Relaxed structures: Ca2MnPd9

One point defect at a time was put into Ca2MnPd9: Pd vacancy (site 2 of 4); Pd vacancy (site 4 of 4); H interstitial. The perfect cell has 24 atoms. Its lattice was held, and the atoms relaxed.

A neutral Pd vacancy (site 2 of 4) in Ca2MnPd9 (P4/mmm), 24-atom cell, spin-polarized, relaxed in r2SCAN:
{"group": "Fmmm", "cell": {"a": 8.079, "b": 8.079, "c": 24.041}, "sites": [["Ca", "16n", 0.2304, 0, 0.4176], ["Mn", "8d", 0.25, 0, 0.25], ["Pd", "4a", 0, 0, 0], ["Pd", "8c", 0, 0.25, 0.25], ["Pd", "8e", 0.25, 0.25, 0], ["Pd", "8i", 0, 0, 0.1735], ["Pd", "8i", 0, 0, 0.3266], ["Pd", "16j", 0.25, 0.25, 0.1726], ["Pd", "16m", 0, 0.2331, 0.0865]]}

A neutral Pd vacancy (site 2 of 4) in Ca2MnPd9 (P4/mmm), 24-atom cell, spin-polarized, relaxed in PBEsol:
{"group": "Fmmm", "cell": {"a": 7.992, "b": 7.992, "c": 23.763}, "sites": [["Ca", "16n", 0.2283, 0, 0.4178], ["Mn", "8d", 0.25, 0, 0.25], ["Pd", "4a", 0, 0, 0], ["Pd", "8c", 0, 0.25, 0.25], ["Pd", "8e", 0.25, 0.25, 0], ["Pd", "8i", 0, 0, 0.1741], ["Pd", "8i", 0, 0, 0.3261], ["Pd", "16j", 0.25, 0.25, 0.1729], ["Pd", "16m", 0, 0.231, 0.0869]]}

A neutral Pd vacancy (site 4 of 4) in Ca2MnPd9 (P4/mmm), 24-atom cell, spin-polarized, relaxed in r2SCAN:
23
Lattice="4.0396 4.0396 0 4.0396 -4.0396 0 0 -4.0396 -12.0206" pbc="T T T"
Mn 4.04 -8.052 -11.997
Pd 2.092 -6.059 -11.953
Pd 5.987 -6.059 -11.953
Mn 4.04 -4.066 -11.997
Pd 2.02 -4.04 -10.179
Pd 6.059 -4.04 -10.179
Pd 4.04 -2.02 -10.204
Ca 4.04 -4.203 -8.176
Ca 4.04 0.164 -8.176
Pd 2.166 -2.02 -8.095
Pd 5.913 -2.02 -8.095
Pd 2.02 -4.04 -6.05
Pd 6.059 -4.04 -6.05
Pd 4.04 -6.059 -6.026
Pd 4.04 -2.02 -6.018
Ca 4.04 -4.052 -3.942
Pd 2.026 -2.02 -3.928
Pd 6.053 -2.02 -3.928
Ca 4.04 0.013 -3.942
Pd 4.04 -2.02 -1.835
Pd 2.02 0 -1.796
Pd 6.059 0 -1.796
Pd 4.04 2.02 -1.776

A neutral Pd vacancy (site 4 of 4) in Ca2MnPd9 (P4/mmm), 24-atom cell, spin-polarized, relaxed in PBEsol:
23
Lattice="3.9959 3.9959 0 3.9959 -3.9959 0 0 -3.9959 -11.8813" pbc="T T T"
Mn 3.996 -7.964 -11.861
Mn 3.996 -4.023 -11.861
Pd 2.093 -5.994 -11.808
Pd 5.899 -5.994 -11.808
Pd 1.998 -3.996 -10.069
Pd 5.994 -3.996 -10.069
Pd 3.996 -1.998 -10.111
Ca 3.996 -4.181 -8.098
Ca 3.996 0.185 -8.098
Pd 2.167 -1.998 -8.005
Pd 5.825 -1.998 -8.005
Pd 3.996 -5.994 -5.951
Pd 1.998 -3.996 -5.984
Pd 5.994 -3.996 -5.984
Pd 3.996 -1.998 -5.941
Ca 3.996 -4.016 -3.89
Pd 2.009 -1.998 -3.879
Pd 5.983 -1.998 -3.879
Ca 3.996 0.02 -3.89
Pd 3.996 -1.998 -1.816
Pd 1.998 0 -1.762
Pd 5.994 0 -1.762
Pd 3.996 1.998 -1.728

A neutral H interstitial in Ca2MnPd9 (P4/mmm), 24-atom cell, spin-polarized, relaxed in r2SCAN:
{"group": "I4mm", "cell": {"a": 5.713, "c": 24.041}, "sites": [["Ca", "4b", 0, 0.5, 0.1731], ["Ca", "4b", 0, 0.5, 0.3467], ["H", "2a", 0, 0, 0.7553], ["Mn", "4b", 0, 0.5, 0.0099], ["Pd", "2a", 0, 0, 0.0097], ["Pd", "2a", 0, 0, 0.1734], ["Pd", "2a", 0, 0, 0.3462], ["Pd", "2a", 0, 0, 0.51], ["Pd", "2a", 0, 0, 0.6726], ["Pd", "2a", 0, 0, 0.8473], ["Pd", "8c", 0.2485, 0.2485, 0.26], ["Pd", "8c", 0.2498, 0.2498, 0.4337], ["Pd", "8c", 0.2499, 0.2499, 0.086]]}
